Relaxed structures: Rb2FeF5

In Rb2FeF5, every Rb atom was replaced by K, Cs or Tl. Each began in the structure of Rb2FeF5, and the atoms and the lattice relaxed within its symmetry.

K2FeF5 (P4/mmm), spin-polarized, relaxed in PBEsol (GPAW):
{"group": "P4/mmm", "cell": {"a": 5.933, "c": 3.914}, "sites": [["F", "1b", 0, 0, 0.5], ["F", "4j", 0.2293, 0.2293, 0], ["Fe", "1a", 0, 0, 0], ["K", "2e", 0, 0.5, 0.5]]}

K2FeF5 (P4/mmm), spin-polarized, relaxed in r2SCAN (VASP):
{"group": "P4/mmm", "cell": {"a": 5.92, "c": 3.891}, "sites": [["F", "1b", 0, 0, 0.5], ["F", "4j", 0.2282, 0.2282, 0], ["Fe", "1a", 0, 0, 0], ["K", "2e", 0, 0.5, 0.5]]}

Cs2FeF5 (P4/mmm), spin-polarized, relaxed in HSE06 (VASP):
{"group": "P4/mmm", "cell": {"a": 6.662, "c": 4.037}, "sites": [["Cs", "2e", 0, 0.5, 0.5], ["F", "1b", 0, 0, 0.5], ["F", "4j", 0.2034, 0.2034, 0], ["Fe", "1a", 0, 0, 0]]}

Cs2FeF5 (P4/mmm), spin-polarized, relaxed in PBEsol (GPAW):
{"group": "P4/mmm", "cell": {"a": 6.508, "c": 4.031}, "sites": [["Cs", "2e", 0, 0.5, 0.5], ["F", "1b", 0, 0, 0.5], ["F", "4j", 0.2097, 0.2097, 0], ["Fe", "1a", 0, 0, 0]]}

Cs2FeF5 (P4/mmm), spin-polarized, relaxed in r2SCAN (VASP):
{"group": "P4/mmm", "cell": {"a": 6.568, "c": 4.023}, "sites": [["Cs", "2e", 0, 0.5, 0.5], ["F", "1b", 0, 0, 0.5], ["F", "4j", 0.2063, 0.2063, 0], ["Fe", "1a", 0, 0, 0]]}

Tl2FeF5 (P4/mmm), spin-polarized, relaxed in PBEsol (GPAW):
{"group": "P4/mmm", "cell": {"a": 6.134, "c": 3.945}, "sites": [["F", "1b", 0, 0, 0.5], ["F", "4j", 0.2225, 0.2225, 0], ["Fe", "1a", 0, 0, 0], ["Tl", "2e", 0, 0.5, 0.5]]}

Tl2FeF5 (P4/mmm), spin-polarized, relaxed in r2SCAN (VASP):
{"group": "P4/mmm", "cell": {"a": 6.177, "c": 3.935}, "sites": [["F", "1b", 0, 0, 0.5], ["F", "4j", 0.2193, 0.2193, 0], ["Fe", "1a", 0, 0, 0], ["Tl", "2e", 0, 0.5, 0.5]]}

Cs2FeF5 (P4/mmm), held on the lattice of Rb2FeF5, spin-polarized, relaxed in HSE06 (VASP):
{"group": "P4/mmm", "cell": {"a": 6.307, "c": 3.966}, "sites": [["Cs", "2e", 0, 0.5, 0.5], ["F", "1b", 0, 0, 0.5], ["F", "4j", 0.2139, 0.2139, 0], ["Fe", "1a", 0, 0, 0]]}

Cs2FeF5 (P4/mmm), held on the lattice of Rb2FeF5, spin-polarized, relaxed in PBEsol (GPAW):
{"group": "P4/mmm", "cell": {"a": 6.176, "c": 3.966}, "sites": [["Cs", "2e", 0, 0.5, 0.5], ["F", "1b", 0, 0, 0.5], ["F", "4j", 0.22, 0.22, 0], ["Fe", "1a", 0, 0, 0]]}

Cs2FeF5 (P4/mmm), held on the lattice of Rb2FeF5, spin-polarized, relaxed in r2SCAN (VASP):
{"group": "P4/mmm", "cell": {"a": 6.189, "c": 3.948}, "sites": [["Cs", "2e", 0, 0.5, 0.5], ["F", "1b", 0, 0, 0.5], ["F", "4j", 0.2178, 0.2178, 0], ["Fe", "1a", 0, 0, 0]]}
